Crystal record: TaCu2In (P4/mmm)

TaCu2In was built from TaCo2In (P4/mmm) by replacing Co by Cu.

Structure relaxed by PBEsol in the program Quantum ESPRESSO. Also run on that structure: the hybrid HSE06 (VASP). Relaxed separately: the machine-learned potential PET-OMat-S and r2SCAN (VASP).

Computing times, on virtual CPUs of a shared Intel Xeon server
Method | k-points | One run
PBEsol (Quantum ESPRESSO) | 12×12×6 | 1.7 min on 4 CPUs
v2-sregTM (VASP) | 12×12×6 | not given
r2SCAN (VASP) | 12×12×6 | not given
HSE06 (VASP) | 10×10×6 | not given
PET-OMat-S | n/a | under 1 s on 1 CPU
One run is the wall time to compute the 4-atom cell from scratch, at fixed geometry with those k-points, plus any analysis of its bands, orbitals and charges, which differs between methods. HSE06 (VASP) takes its exact exchange from every second k-point along each axis.

The cell's proportions changed by 26% as it relaxed. The Fermi velocity is from interpolated bands, which at times puts it 10 to 20% too low. HSE06 tends to make a metal's bands too wide and its moments too large, so a GGA is often nearer to measurement. The density of states is a broadened average over interpolated bands, and can be 20% or more from the value at the Fermi level itself.

The crystal is tetragonal, P4/mmm (No. 123), with a = 2.908 Å, c = 7.187 Å. Its sites are Cu 2g (0, 0, 0.246); In 1d (1/2, 1/2, 1/2); Ta 1c (1/2, 1/2, 0).

At 0 K, PET-OMat-S finds it unstable, with imaginary vibration in a supercell of 64 atoms (down to 44i cm⁻¹). In PBEsol it is unstable against its elements.

Property | PBEsol | HSE06 | PET-OMat-S | r2SCAN
Formation energy (eV/atom) | 0.083 | n/a | 0.102 | 0.091
Volume per atom (Å³) | 15.20 | n/a | 15.93 | 15.55
Bulk modulus (GPa) | n/a | n/a | 119 | n/a
Density of states at E_F (states/eV per atom) | 0.42 | 0.33 | n/a | 0.40
Mean Fermi velocity (10⁵ m/s) | 7.1 | 8.7 | n/a | 7.5

It has no band gap in PBEsol. It has none in HSE06 either.